Relaxed structures: Re3B

In Re3B at 6 GPa, every B atom was replaced by C or Ga. Each began in the structure of Re3B, and the atoms and the lattice relaxed at 6 GPa within its symmetry.

Re3C (Cmcm), at 6 GPa, relaxed in PBE (our DFT code):
{"group": "Cmcm", "cell": {"a": 2.789, "b": 9.241, "c": 7.601}, "sites": [["C", "4c", 0, 0.2681, 0.25], ["Re", "4c", 0, 0.4105, 0.75], ["Re", "8f", 0, 0.1254, 0.5788]]}

Re3Ga (Cmcm), at 6 GPa, relaxed in PBE (our DFT code):
{"group": "Cmcm", "cell": {"a": 2.814, "b": 11.299, "c": 7.43}, "sites": [["Ga", "4c", 0, 0.2437, 0.25], ["Re", "4c", 0, 0.4553, 0.75], ["Re", "8f", 0, 0.1108, 0.5489]]}

Re3Ga (Cmcm), at 6 GPa, relaxed in r2SCAN (VASP):
{"group": "Cmcm", "cell": {"a": 2.802, "b": 11.159, "c": 7.41}, "sites": [["Ga", "4c", 0, 0.2444, 0.25], ["Re", "4c", 0, 0.4554, 0.75], ["Re", "8f", 0, 0.1114, 0.548]]}
